Relaxed structures: Sc2PdCu

Films of Sc2PdCu with (110) faces were cut to different thicknesses. Each has the bulk's composition, and bare surfaces. The in-plane lattice was held at the bulk's, and all atoms relaxed.

The (110) surface of Sc2PdCu (P4/mmm), 4.6 Å film, relaxed in r2SCAN:
8
Lattice="6.5418 0 0 0 4.6162 0 0 0 15.289" pbc="T T F"
Sc 1.615 2.308 6.461
Sc 4.927 2.308 6.461
Pd 0 0 6.702
Cu 3.271 0 6.83
Cu 3.271 2.308 8.459
Pd 0 2.308 8.587
Sc 1.615 0 8.828
Sc 4.927 0 8.828

The (110) surface of Sc2PdCu (P4/mmm), 4.6 Å film, relaxed in PBEsol:
8
Lattice="6.486 0 0 0 4.5782 0 0 0 15.289" pbc="T T F"
Sc 1.599 2.289 6.458
Sc 4.887 2.289 6.458
Pd 0 0 6.716
Cu 3.243 0 6.845
Cu 3.243 2.289 8.444
Pd 0 2.289 8.573
Sc 1.599 0 8.831
Sc 4.887 0 8.831

The (110) surface of Sc2PdCu (P4/mmm), 4.6 Å film, relaxed in r2SCAN+SOC:
8
Lattice="6.5374 0 0 0 4.6175 0 0 0 15.289" pbc="T T F"
Sc 1.613 2.309 6.46
Sc 4.924 2.309 6.46
Pd 0 0 6.702
Cu 3.269 0 6.831
Cu 3.269 2.309 8.458
Pd 0 2.309 8.587
Sc 1.613 0 8.829
Sc 4.924 0 8.829

The (110) surface of Sc2PdCu (P4/mmm), 6.9 Å film, relaxed in r2SCAN:
12
Lattice="6.5418 0 0 0 4.6162 0 0 0 17.578" pbc="T T F"
Sc 1.639 2.308 6.48
Sc 4.903 2.308 6.48
Pd 0 0 6.683
Cu 3.271 0 6.712
Sc 1.651 0 8.789
Sc 4.891 0 8.789
Pd 0 2.308 8.789
Cu 3.271 2.308 8.789
Pd 0 0 10.895
Cu 3.271 0 10.866
Sc 1.639 2.308 11.098
Sc 4.903 2.308 11.098

The (110) surface of Sc2PdCu (P4/mmm), 6.9 Å film, relaxed in PBEsol:
12
Lattice="6.486 0 0 0 4.5782 0 0 0 17.578" pbc="T T F"
Sc 1.622 2.289 6.494
Sc 4.864 2.289 6.494
Pd 0 0 6.698
Cu 3.243 0 6.727
Sc 1.639 0 8.789
Sc 4.847 0 8.789
Pd 0 2.289 8.789
Cu 3.243 2.289 8.789
Pd 0 0 10.88
Cu 3.243 0 10.851
Sc 1.622 2.289 11.084
Sc 4.864 2.289 11.084

The (110) surface of Sc2PdCu (P4/mmm), 6.9 Å film, relaxed in r2SCAN+SOC:
12
Lattice="6.5374 0 0 0 4.6175 0 0 0 17.578" pbc="T T F"
Sc 1.637 2.309 6.48
Sc 4.9 2.309 6.48
Pd 0 0 6.682
Cu 3.269 0 6.709
Sc 1.65 0 8.789
Sc 4.887 0 8.789
Pd 0 2.309 8.789
Cu 3.269 2.309 8.789
Pd 0 0 10.896
Cu 3.269 0 10.869
Sc 1.637 2.309 11.098
Sc 4.9 2.309 11.098

The (110) surface of Sc2PdCu (P4/mmm), 9.2 Å film, relaxed in r2SCAN:
16
Lattice="6.5418 0 0 0 4.6162 0 0 0 19.867" pbc="T T F"
Sc 1.622 2.308 6.422
Sc 4.92 2.308 6.422
Pd 0 0 6.717
Cu 3.271 0 6.733
Cu 3.271 2.308 8.489
Pd 0 2.308 8.727
Sc 1.678 0 8.829
Sc 4.864 0 8.829
Sc 1.678 2.308 11.038
Sc 4.864 2.308 11.038
Pd 0 0 11.14
Cu 3.271 0 11.378
Cu 3.271 2.308 13.134
Pd 0 2.308 13.15
Sc 1.622 0 13.446
Sc 4.92 0 13.446

The (110) surface of Sc2PdCu (P4/mmm), 9.2 Å film, relaxed in PBEsol:
16
Lattice="6.486 0 0 0 4.5782 0 0 0 19.867" pbc="T T F"
Sc 1.606 2.289 6.438
Sc 4.88 2.289 6.438
Pd 0 0 6.742
Cu 3.243 0 6.762
Cu 3.243 2.289 8.498
Pd 0 2.289 8.726
Sc 1.661 0 8.84
Sc 4.825 0 8.84
Sc 1.661 2.289 11.027
Sc 4.825 2.289 11.027
Pd 0 0 11.141
Cu 3.243 0 11.369
Pd 0 2.289 13.125
Cu 3.243 2.289 13.106
Sc 1.606 0 13.429
Sc 4.88 0 13.429

The (110) surface of Sc2PdCu (P4/mmm), 9.2 Å film, relaxed in r2SCAN+SOC:
16
Lattice="6.5374 0 0 0 4.6175 0 0 0 19.867" pbc="T T F"
Sc 1.621 2.309 6.42
Sc 4.917 2.309 6.42
Pd 0 0 6.715
Cu 3.269 0 6.732
Cu 3.269 2.309 8.49
Pd 0 2.309 8.725
Sc 1.676 0 8.828
Sc 4.862 0 8.828
Sc 1.676 2.309 11.039
Sc 4.862 2.309 11.039
Pd 0 0 11.142
Cu 3.269 0 11.377
Cu 3.269 2.309 13.135
Pd 0 2.309 13.152
Sc 1.621 0 13.447
Sc 4.917 0 13.447
